Crystal record: HfZrGa (P63/mmc)

HfZrGa was modelled from HfZrAl (P63/mmc) by replacing Al by Ga.

Method
We optimised the atoms and lattice with plane-wave r2SCAN in our DFT code, keeping the symmetry. For comparison we relaxed it with the hybrid HSE06 (our DFT code).

Computing times, on virtual CPUs of a shared AMD EPYC server
Method | k-points | One run
r2SCAN (our DFT code) | 9×9×7 | 50 s on 1 CPU
r2SCAN+rVV10 (VASP) | 9×9×7 | not given
HSE06 (our DFT code) | 7×7×6 | 1.8 min on 6 CPUs
One run is the wall time to compute the 6-atom cell from scratch, at fixed geometry with those k-points, plus any analysis of its bands, orbitals and charges, which differs between methods.

The plasma energy is the unscreened one, from the bands' slopes on the Fermi surface, which was sampled on a fine grid of its own, and not on the k-mesh. It is not the plasmon's energy, which is shifted by transitions between bands. Among metals that have been measured, Drude fits to optical data mostly come within 10% of such values for simple and noble metals. They are up to about 40% lower for transition metals and their compounds, and lower still for strongly correlated ones. The mean over directions is a root mean square, and can be far from the value in any one direction: here the values in the basal plane and along c differ by a factor of up to 1.7. Spin-orbit coupling can matter with Hf: in tests on metals with 5d elements, it lowered the plasma energy by 5% typically and 17% at most. The resistivity is only the part that phonons cause in a perfect, ordered crystal, by the Boltzmann equation with harmonic phonons and no thermal expansion. In tests, half of 74 compounds measured 1.1 to 2 times r2SCAN's value, or 1.2 to 2.1 times PBEsol's, in part from their defects. A quarter measured more, carbides often several times as much, and a few about a third less than was computed. Spin-orbit coupling is left out, and can matter with Hf: in tests with Ta, W, Re, Ir and Pt, leaving it out put the resistivity 4 to 36% low. With a mean free path under about 3 nm a real metal's resistivity begins to saturate. That is left out, and may be why PBEsol puts titanium's and vanadium's about 25% high. Vanadium's is 60% high in r2SCAN, which makes its coupling too strong. The mean over directions is the inverse of the mean conductivity, and is near a polycrystal's value. HSE06 tends to make a metal's bands too wide and its moments too large, so a GGA is often nearer to measurement.

Structure
The crystal is hexagonal (P63/mmc). Its primitive cell in POSCAR format:
HfZrGa
1.0
4.8178 0 0
-2.4089 4.1723 0
0 0 5.8328
Ga Zr Hf
2 2 2
Direct
0.3333 0.6667 0.75
0.6667 0.3333 0.25
0 0 0
0 0 0.5
0.3333 0.6667 0.25
0.6667 0.3333 0.75

Properties
Property | Method and value
Formation energy (eV/atom) | r2SCAN gives −0.434, HSE06 gives −0.418
Volume per atom (Å³) | r2SCAN gives 19.54, HSE06 gives 19.68
Resistivity from phonons at 300 K (mean over directions), in μΩ cm | r2SCAN gives 49.6
Drude plasma energy (mean over directions), in eV | r2SCAN gives 4.30

It has no band gap in r2SCAN, and the states at the Fermi level are mainly Zr d and Hf d. It has none in HSE06 either.

Stability
At 0 K, r2SCAN finds no imaginary vibration in a supercell of 108 atoms.